Cubic KNaLiRhH6 from first principles

KNaLiRhH6 was modelled from Na2LiRhH6 (Fm-3m) by replacing 50% of the Na by K in an ordered pattern.

Method
The geometry is from PBEsol (GPAW, 500 eV cutoff) under symmetry constraints. Values from the hybrid HSE06 (VASP) and the machine-learned potential PET-OMAD-S follow a separate relaxation.

Computing times, on virtual CPUs of a shared Intel Xeon server
Method | k-points | One run
PBEsol (GPAW) | 6×6×6 | 20 s on 2 CPUs
r2SCAN (GPAW) | 6×6×6 | 67 s on 2 CPUs
mBEEF (VASP) | 6×6×6 | not given
DD-r2SCANH (VASP) | 3×3×3 | not given
HSE06 (VASP) | 3×3×3 | not given
RPA@r2SCAN (VASP) | n/a | not given
PET-OMAD-S | n/a | 1.1 s on 1 CPU
PBEsol+DMFT (w2dynamics) | 14×14×14 | not given
One run is the wall time to compute the 10-atom cell from scratch, at fixed geometry with those k-points, plus any analysis of its bands, orbitals and charges, which differs between methods. One run of DD-r2SCANH (VASP) leaves out the run for its permittivity. Semilocal runs correct the energies, forces and stresses of HSE06 (VASP) for a coarse k-mesh, and a single run's time leaves them out. The RPA's time for a cell covers about twenty starts of its program, on the primitive cell and several k-meshes, which count as one run. DMFT's k-points and times are for primitive cells, which can have fewer atoms, and one run covers its bands and all the iterations of its loop.

The HSE06 k-mesh is coarse, which can put its gap about 0.05 eV off.

Structure
data_KNaLiRhH6
_symmetry_space_group_name_H-M 'F-43m'
_symmetry_Int_Tables_number 216
_cell_length_a 7.488
_cell_length_b 7.488
_cell_length_c 7.488
_cell_angle_alpha 90
_cell_angle_beta 90
_cell_angle_gamma 90
loop_
_atom_site_label
_atom_site_fract_x
_atom_site_fract_y
_atom_site_fract_z
H1 0 0 0.2771
Li1 0 0 0
K1 0.25 0.25 0.75
Na1 0.25 0.25 0.25
Rh1 0 0 0.5

Properties
Property | Method and value
Band gap (eV) | PBEsol gives 2.62, HSE06 gives 4.16
Formation energy (eV/atom) | PBEsol gives −0.370, HSE06 gives −0.410, PET-OMAD-S gives −0.368
Volume per atom (Å³) | PBEsol gives 10.50, HSE06 gives 10.74, PET-OMAD-S gives 10.65
Bulk modulus (GPa) | PBEsol gives 38, HSE06 gives 37, PET-OMAD-S gives 36
Harmonic-mean electron mass (m_e) | PBEsol gives 0.637, HSE06 gives 0.623
Shear modulus (GPa) | PBEsol gives 25, HSE06 gives 22, PET-OMAD-S gives 25

In PBEsol the gap is direct; the valence edge is mainly Rh d; the conduction edge is mainly Rh d. Local-orbital LDA in the program SIESTA disagrees on the formation energy, giving −0.531 eV/atom. Dynamical mean-field theory (PBEsol+DMFT in w2dynamics; U = 4.5 eV and J = 0.67 eV on Rh d) describes the paramagnet at 600 K. Such results depend on U and J, and a gap is typically 0.6 eV off. The paramagnet is an insulator, whose states are 68% Rh d just below the gap and 33% just above. It has a gap of about 2.8 eV and no large unscreened d moment.

Stability
At 0 K, PBEsol finds no imaginary vibration at the zone centre. Its PBEsol energy of mixing from Na2LiRhH6 and K2LiRhH6 in the Fm-3m structure is +13 meV/atom. The RPA's numerical error is about 5 meV per atom in a crystal with a clear gap and 15 in one without, or at times three times that, so it doesn't resolve smaller differences. In RPA@r2SCAN (VASP), at the PBEsol geometry and so with some strain energy, this crystal's formation energy from the elements is −0.347 eV/atom, and its energy of mixing from Na2LiRhH6 and K2LiRhH6 in the Fm-3m structure is 15.4 meV/atom.